CdHg7Zn2Te10 (P1)

CdHg7Zn2Te10 was modelled from Cd4ZnTe5 (Cm; itself made from CdTe by substitution) by replacing 87.5% of the Cd by Hg in an ordered pattern.

We optimised the atoms and lattice with plane-wave PBEsol in VASP. We then ran mBJ (VASP) on the result. For comparison we relaxed it with the machine-learned potential PET-OMAD-S.

Computing times, on virtual CPUs of a shared server
Method | k-points | One run
PBEsol (VASP) | 3×3×2 | 5.2 min on 4 CPUs
mBJ (VASP) | 3×3×2 | 4.1 min on 8 CPUs
B3LYP (VASP) | 2×2×1 | 16 min on 8 CPUs
PET-OMAD-S | n/a | under 1 s on 1 CPU
One run is the wall time to compute the 20-atom cell from scratch, at fixed geometry with those k-points, plus any analysis of its bands, orbitals and charges, which differs between methods.

Spin-orbit coupling is left out of the properties listed below, though the crystal holds Hg and Te.

The crystal is triclinic (P1). Its primitive cell in POSCAR format:
CdHg7Zn2Te10
1.0
7.8681 -0.0035 0.0031
2.6222 -8.6769 -0.0043
-2.6399 1.5686 -9.7069
Zn Cd Hg Te
2 1 7 10
Direct
0.2017 0.7997 0.4001
0.2021 0.2988 0.4004
0.0026 0.0023 0.0101
0.0034 0.5021 0.0116
0.8051 0.698 0.5969
0.805 0.1979 0.5967
0.5941 0.4023 0.2031
0.5938 0.9021 0.2026
0.3957 0.0986 0.791
0.3952 0.5988 0.7909
0.2475 0.5051 0.2687
0.2464 0.0052 0.2674
0.0488 0.2015 0.8538
0.0484 0.7019 0.8541
0.869 0.3943 0.4456
0.8686 0.8942 0.4452
0.642 0.6011 0.0467
0.6429 0.1012 0.0467
0.4438 0.7974 0.634
0.444 0.2976 0.6344

At 0 K, PET-OMAD-S finds no imaginary vibration in a supercell of 40 atoms.

Band gap (eV): PBEsol gives 0.00, mBJ gives 0.56
Formation energy (eV/atom): PBEsol gives −0.211, PET-OMAD-S gives −0.207
Volume per atom (Å³): PBEsol gives 33.13, PET-OMAD-S gives 33.14
Bulk modulus (GPa): PET-OMAD-S gives 42

It has no band gap in PBEsol.